Nd3Mn20Ge6 (Fm-3m)

The starting structure is that of Ce3Pd20Si6 (Fm-3m), with Ce replaced by Nd, Pd replaced by Mn, and Si replaced by Ge.

VASP relaxed the atoms and the lattice in PBE, with PBE PAW potentials (Mn_pv, Ge_d, Nd_3), a 520 eV cutoff, Gaussian smearing of 0.1 eV and 4×4×4 k-points along the computed cell's own vectors. The spins are collinear and spin–orbit coupling is left out, so no moment has an orbital part. An atom's moment is the part within a sphere round it, so the atoms' moments needn't add up to the cell's. In a test, such moments on V to Ni lay typically 0.2 to 0.4 μB from measured ordered moments. In a test, a search of spin orders like the one below ended with antiparallel spins for three in four known antiferromagnets, and with parallel ones for seven in eight ferromagnets.

Computing times, on virtual CPUs of a shared server
Method | k-points | Work | Runs | Total CPU time
PBE (VASP) | 4×4×4 | 1 cell of 29 atoms, relaxed | 7 | 28 h
A total includes any relaxation, mostly from another method's geometry, and further runs for band edges, spin states, other properties or references, whose cells and meshes can differ.

The 4f electrons of Nd are frozen in the core, as in Nd³⁺, so no computed moment includes theirs. By Hund's rules the free ion has 3.27 μB, from spin and orbit together, and a crystal's field can lower that. The PBE formation energy is against the pure elements, each relaxed by the same method, and has no fitted corrections. In a test on known compounds, such values lay typically 0.05 eV per atom from measured enthalpies, and over 0.18 in one case of ten.

The crystal is cubic, Fm-3m (No. 225), with a = 11.998 Å. These and the sites are of the conventional cell, and the computed one has 29 atoms.

Element | Site | Position | Spin moment in PBE, without the 4f electrons of Nd (μB)
Mn | 32f | 0.1186, 0.1186, 0.3814 | 2.95
Mn | 48h | 0, 0.1902, 0.1902 | 0.29
Ge | 24e | 0, 0, 0.2578 | −0.07
Nd | 4a | 0, 0, 0 | −0.11
Nd | 8c | 1/4, 1/4, 1/4 | −0.04

Property | Method and value
Net spin moment of the 29-atom cell, without the 4f electrons of Nd | PBE gives 26.61 μB
Formation energy | PBE gives 0.163 eV/atom
Volume | PBE gives 14.89 Å³ per atom

In PBE the state given has parallel spins, and no gap or one of under 0.1 eV. Its spins started with sizes of 4 μB on Mn. The crystal was first relaxed from a start with parallel spins, and two other patterns of signs were then tried at that geometry. The first state is the one given. The nearest other had antiparallel spins that don't cancel, with a net moment of 17.02 μB for this cell, and lay 7 meV per atom of Mn above it. So small a difference leaves the true order open. The relaxation kept the symmetry of the atoms and their starting spins. Any distortions of under 0.02 Å were then averaged out.

As the formation energy is positive, the crystal is unstable against its elements in this method.